Relaxed structures: InGa2AlO6

The Ga and In atoms of InGa2AlO6 were arranged in different patterns on the sites that they share. All patterns used one cell of 20 atoms with 6 of these sites, and the atoms and the lattice relaxed.

InGa2AlO6 (R3), R3 order with 54% unlike pairs, relaxed in PBEsol (VASP):
{"group": "R3", "cell": {"a": 5.069, "c": 13.585}, "sites": [["Al", "3a", 0, 0, 0.3482], ["Ga", "3a", 0, 0, 0.6462], ["Ga", "3a", 0, 0, 0.8571], ["In", "3a", 0, 0, 0.1329], ["O", "9b", 0.0337, 0.6776, 0.9229], ["O", "9b", 0.062, 0.3494, 0.4156]]}

InGa2AlO6 (R3), R3 order with 100% unlike pairs, relaxed in PBEsol (VASP):
{"group": "R3", "cell": {"a": 5.078, "c": 13.639}, "sites": [["Al", "3a", 0, 0, 0.3491], ["Ga", "3a", 0, 0, 0.1397], ["Ga", "3a", 0, 0, 0.6484], ["In", "3a", 0, 0, 0.8621], ["O", "9b", 0.0176, 0.3442, 0.413], ["O", "9b", 0.0278, 0.7286, 0.2539]]}

InGa2AlO6 (R3), R3 order with 46% unlike pairs, relaxed in PBEsol (VASP):
{"group": "R3", "cell": {"a": 5.089, "c": 13.477}, "sites": [["Al", "3a", 0, 0, 0.3526], ["Ga", "3a", 0, 0, 0.1422], ["Ga", "3a", 0, 0, 0.8521], ["In", "3a", 0, 0, 0.6354], ["O", "9b", 0.0256, 0.3391, 0.4204], ["O", "9b", 0.0679, 0.7039, 0.9188]]}

InGa2AlO6 (R3), R3 order with 23% unlike pairs, relaxed in PBEsol (VASP):
{"group": "R3", "cell": {"a": 5.065, "c": 27.405}, "sites": [["Al", "3a", 0, 0, 0.323], ["Al", "3a", 0, 0, 0.8287], ["Ga", "3a", 0, 0, 0.179], ["Ga", "3a", 0, 0, 0.5719], ["Ga", "3a", 0, 0, 0.673], ["Ga", "3a", 0, 0, 0.9296], ["In", "3a", 0, 0, 0.0688], ["In", "3a", 0, 0, 0.4333], ["O", "9b", 0.023, 0.3024, 0.3697], ["O", "9b", 0.0274, 0.6781, 0.2902], ["O", "9b", 0.0368, 0.3641, 0.5418], ["O", "9b", 0.0522, 0.7073, 0.7958]]}
